Relaxed structures: Y8Al

Films of Y8Al were cut with (100), (110) or (101) faces. Each has the bulk's composition, and bare surfaces. Indices refer to the conventional cell of the ordered crystal (I4/mmm). On the cubic axes of the simpler crystal in which Al and Y aren't told apart, (100) is of the type {110}, (110) is of the type {100} and (101) is of the type {311}. The in-plane lattice was held at the bulk's, and all atoms relaxed.

Y8Al (I4/mmm), relaxed in PBEsol (VASP):
{"group": "I4/mmm", "cell": {"a": 10.434, "c": 4.772}, "sites": [["Al", "2a", 0, 0, 0], ["Y", "8h", 0.1585, 0.1585, 0.5], ["Y", "8i", 0, 0.3318, 0]]}

The (100) surface of Y8Al (I4/mmm), 10.4 Å film, relaxed in PBEsol (VASP):
18
Lattice="10.4341 0 0 0 4.7717 0 0 0 21.7279" pbc="T T F"
Y 0 0 6.518
Y 3.597 0 6.592
Y 6.837 0 6.592
Al 5.217 2.386 8.229
Y 1.747 2.386 8.324
Y 8.687 2.386 8.324
Y 3.567 0 9.892
Y 6.867 0 9.892
Y 0 0 9.981
Y 5.217 2.386 11.747
Y 1.65 2.386 11.836
Y 8.784 2.386 11.836
Y 3.47 0 13.404
Y 6.964 0 13.404
Al 0 0 13.499
Y 1.62 2.386 15.135
Y 8.814 2.386 15.135
Y 5.217 2.386 15.21

The (110) surface of Y8Al (I4/mmm), 14.8 Å film, relaxed in PBEsol (VASP):
18
Lattice="7.7542 0 0 -1.4682 4.5402 0 0 0 25.2733" pbc="T T F"
Y 0 0 6.672
Y 4.761 1.54 6.73
Y 1.525 3.001 6.73
Al -0.734 2.27 8.893
Y 2.281 0.738 8.966
Y 4.005 3.803 8.966
Y 0 0 11.303
Y 4.706 1.522 11.405
Y 1.58 3.019 11.405
Y 2.314 0.748 13.869
Y 3.971 3.792 13.869
Y -0.734 2.27 13.97
Y 4.739 1.533 16.308
Y 1.547 3.008 16.308
Al 0 0 16.38
Y 2.259 0.73 18.544
Y 4.027 3.81 18.544
Y -0.734 2.27 18.601

The (101) surface of Y8Al (I4/mmm), 8.7 Å film, relaxed in PBEsol (VASP):
18
Lattice="7.7542 0 0 -0.7341 7.7194 0 0 0 20.303" pbc="T T F"
Y 1.36 0.918 6.689
Y 4.368 3.079 6.65
Y 6.235 6.279 6.689
Y 0.903 3.89 7.891
Y 3.233 6.452 7.891
Al 6.386 1.244 8.132
Y 0.18 6.888 9.445
Y 3.238 1.761 9.476
Y 5.573 4.33 9.476
Y 0.112 2.244 10.827
Y 4.796 7.395 10.827
Y 2.436 4.837 10.858
Al 4.717 2.762 12.171
Y 2.447 0.115 12.412
Y 7.137 5.273 12.412
Y 1.99 3.087 13.614
Y 4.135 5.446 13.614
Y 6.735 0.927 13.653
